Relaxed structures: IrSbSe

In IrSbSe, a fraction x of the Se atoms was replaced by S. Every composition used one cell of 12 atoms with 4 of these sites, and the atoms and the lattice relaxed.

Ir4Sb4Se3S (R3), relaxed in HSE06 (VASP):
{"group": "R3", "cell": {"a": 8.676, "c": 10.718}, "sites": [["Ir", "3a", 0, 0, 0.2562], ["Ir", "9b", 0.1651, 0.3415, 0.5808], ["S", "3a", 0, 0, 0.8668], ["Sb", "3a", 0, 0, 0.6301], ["Sb", "9b", 0.0842, 0.6668, 0.7911], ["Se", "9b", 0.0868, 0.4131, 0.0438]]}

Ir4Sb4Se3S (R3), relaxed in PBEsol (Quantum ESPRESSO):
{"group": "R3", "cell": {"a": 8.66, "c": 10.723}, "sites": [["Ir", "3a", 0, 0, 0.258], ["Ir", "9b", 0.1646, 0.3436, 0.5801], ["S", "3a", 0, 0, 0.8679], ["Sb", "3a", 0, 0, 0.6286], ["Sb", "9b", 0.0855, 0.6691, 0.7915], ["Se", "9b", 0.0861, 0.4136, 0.0436]]}

Ir4Sb4Se3S (R3), relaxed in r2SCAN (VASP):
{"group": "R3", "cell": {"a": 8.734, "c": 10.787}, "sites": [["Ir", "3a", 0, 0, 0.2549], ["Ir", "9b", 0.1657, 0.3405, 0.5813], ["S", "3a", 0, 0, 0.8674], ["Sb", "3a", 0, 0, 0.6301], ["Sb", "9b", 0.0841, 0.6667, 0.791], ["Se", "9b", 0.0866, 0.4135, 0.0436]]}

Ir2Sb2SeS (P21), relaxed in PBEsol (Quantum ESPRESSO):
{"group": "P2_1", "cell": {"a": 6.106, "b": 6.106, "c": 6.108, "beta": 90.89}, "sites": [["Ir", "2a", 0.0078, 0.2378, 0.7657], ["Ir", "2a", 0.485, 0.2604, 0.2563], ["S", "2a", 0.1172, 0.3679, 0.1324], ["Sb", "2a", 0.1227, 0.6267, 0.6294], ["Sb", "2a", 0.3726, 0.8765, 0.121], ["Se", "2a", 0.3795, 0.1307, 0.6295]]}

Ir2Sb2SeS (P21), relaxed in r2SCAN (VASP):
{"group": "P2_1", "cell": {"a": 6.155, "b": 6.155, "c": 6.156, "beta": 90.68}, "sites": [["Ir", "2a", 0.0053, 0.2415, 0.7614], ["Ir", "2a", 0.4894, 0.2572, 0.254], ["S", "2a", 0.117, 0.3672, 0.1331], ["Sb", "2a", 0.1211, 0.6284, 0.6307], ["Sb", "2a", 0.3744, 0.8749, 0.123], ["Se", "2a", 0.3801, 0.1309, 0.6299]]}

Ir4Sb4SeS3 (R3), relaxed in PBEsol (Quantum ESPRESSO):
{"group": "R3", "cell": {"a": 8.614, "c": 10.42}, "sites": [["Ir", "3a", 0, 0, 0.2644], ["Ir", "9b", 0.1537, 0.338, 0.5791], ["S", "9b", 0.0888, 0.4115, 0.0439], ["Sb", "3a", 0, 0, 0.6213], ["Sb", "9b", 0.003, 0.7505, 0.1251], ["Se", "3a", 0, 0, 0.8699]]}

Ir4Sb4SeS3 (R3), relaxed in r2SCAN (VASP):
{"group": "R3", "cell": {"a": 8.675, "c": 10.526}, "sites": [["Ir", "3a", 0, 0, 0.2606], ["Ir", "9b", 0.157, 0.3365, 0.5802], ["S", "9b", 0.0888, 0.411, 0.0442], ["Sb", "3a", 0, 0, 0.6233], ["Sb", "9b", 0.0051, 0.7517, 0.1244], ["Se", "3a", 0, 0, 0.8695]]}
